Relaxed structures: MnRh2Al

In MnRh2Al, a fraction x of the Al atoms was replaced by Si. Every composition used one cell of 16 atoms with 4 of these sites, and the atoms and the lattice relaxed.

MnRh2Al (Fm-3m), spin-polarized, relaxed in PBEsol (VASP):
{"group": "Fm-3m", "cell": {"a": 5.959}, "sites": [["Al", "4b", 0, 0, 0.5], ["Mn", "4a", 0, 0, 0], ["Rh", "8c", 0.25, 0.25, 0.25]]}

Mn2Rh4AlSi (P4/mmm), spin-polarized, relaxed in PBEsol (VASP):
{"group": "P4/mmm", "cell": {"a": 4.195, "c": 5.948}, "sites": [["Al", "1c", 0.5, 0.5, 0], ["Mn", "1a", 0, 0, 0], ["Mn", "1d", 0.5, 0.5, 0.5], ["Rh", "4i", 0, 0.5, 0.2562], ["Si", "1b", 0, 0, 0.5]]}

MnRh2Si (Fm-3m), spin-polarized, relaxed in PBEsol (VASP):
{"group": "Fm-3m", "cell": {"a": 5.912}, "sites": [["Mn", "4a", 0, 0, 0], ["Rh", "8c", 0.25, 0.25, 0.25], ["Si", "4b", 0, 0, 0.5]]}
